Crystal record: Li2Ga3AlIn2 (Immm)

Li2Ga3AlIn2 was built from Zn2Ga3Al3 (C2/m) by replacing 66.7% of the Al by In in an ordered pattern, then replacing Zn by Li.

We optimised the atoms and lattice with plane-wave r2SCAN in our DFT code, keeping the symmetry. For comparison we relaxed it with the hybrid HSE06 (our DFT code), PBEsol (our DFT code) and the machine-learned potential SevenNet-l3i5.

Computing times, on virtual CPUs of a shared AMD EPYC server
Method | k-points | One run
r2SCAN (our DFT code) | 9×9×9 | 94 s on 1 CPU
r2SCAN (GPAW) | 9×9×9 | not given
PBEsol (our DFT code) | 9×9×9 | 90 s on 1 CPU
HSE06 (our DFT code) | 7×7×7 | 94 s on 6 CPUs
SevenNet-l3i5 | n/a | under 1 s on 1 CPU
One run is the wall time to compute the 8-atom cell from scratch, at fixed geometry with those k-points, plus any analysis of its bands, orbitals and charges, which differs between methods.

HSE06 tends to make a metal's bands too wide and its moments too large, so a GGA is often nearer to measurement. The density of states is a broadened average over interpolated bands, and can be 20% or more from the value at the Fermi level itself.

The crystal is orthorhombic (Immm). Its primitive cell in POSCAR format:
Li2Ga3AlIn2
1.0
-0.0001 -4.0612 0.0006
-0.9816 0.0006 4.1877
-8.8207 2.0309 0.1411
Al In Li Ga
1 2 2 3
Direct
0.5 0.5 0
0.6297 0.8703 0.2593
0.3703 0.1297 0.7407
0.7477 0.2523 0.4954
0.2523 0.7477 0.5046
0 0 0
0.8772 0.6228 0.7543
0.1228 0.3772 0.2457

Formation energy (eV/atom): r2SCAN gives −0.078, HSE06 gives −0.096, PBEsol gives −0.108, SevenNet-l3i5 gives −0.107
Volume per atom (Å³): r2SCAN gives 18.68, HSE06 gives 18.85, PBEsol gives 18.42, SevenNet-l3i5 gives 19.25
Density of states at E_F (states/eV per atom): r2SCAN gives 0.35, HSE06 gives 0.31, PBEsol gives 0.36
Highest phonon at Γ (cm⁻¹): HSE06 gives 326, PBEsol gives 329, SevenNet-l3i5 gives 302

It has no band gap in r2SCAN. It has none in HSE06 either.

At 0 K, PBEsol finds almost no stiffness against one strain, though HSE06 finds no imaginary vibration at the zone centre.